CdP2O6 (P-31m)

This crystal was derived from CdAs2O6 (P-31m) by replacing As by P.

We optimised the atoms and lattice with plane-wave PBEsol in VASP, keeping the symmetry. We then ran the hybrid HSE06 (VASP) on the result. For comparison we relaxed it with the machine-learned potential PET-OMat-S.

Computing times, on virtual CPUs of a shared Intel Xeon server
Method | k-points | One run
PBEsol (VASP) | 7×7×6 | 46 s on 1 CPU
r2SCAN (VASP) | 7×7×6 | 3 min on 1 CPU
HSE06 (VASP) | 4×4×3 | 2.8 min on 4 CPUs
PET-OMat-S | n/a | under 1 s on 1 CPU
One run is the wall time to compute the 9-atom cell from scratch, at fixed geometry with those k-points, plus any analysis of its bands, orbitals and charges, which differs between methods.

The formation energy's elemental references include orthorhombic P. For the thermal conductivity, force constants were fitted to randomly displaced supercells, with k-meshes of their own, for the phonons' Boltzmann equation with three-phonon, four-phonon and isotope scattering. The crystal is perfect, ordered and at its 0 K volume, and conduction by electrons is left out. With PBEsol, half of 51 measured crystals came within a fifth and nine in ten within a factor of 1.7, not counting the softest and most anharmonic, for which no value is given. A learned potential lacks long-range dipole forces, and is typically 10 to 25% from DFT.

Property | PBEsol | HSE06 | PET-OMat-S
Band gap (eV) | 4.09 | 6.13 | n/a
Formation energy (eV/atom) | −1.974 | n/a | n/a
Volume per atom (Å³) | 9.76 | n/a | 10.10
Mean lattice thermal conductivity at 300 K (W/(m K)) | 17.6 | n/a | 14.1

In PBEsol the gap is indirect; the valence edge is mainly O p; the conduction edge is mainly Cd s and O s.

At 0 K, PBEsol finds no imaginary vibration at the zone centre.

The crystal is trigonal (P-31m). Its primitive cell in extended XYZ format, in Å:
9
Lattice="4.5434 0 0 -2.2717 3.9347 0 0 0 4.9149" pbc="T T T"
O 1.407 2.436 3.41
O 1.73 0 3.41
O -0.865 1.499 3.41
O 2.813 0 1.505
O -1.407 2.436 1.505
O 0.865 1.499 1.505
P 2.272 1.312 2.457
P 0 2.623 2.457
Cd 0 0 0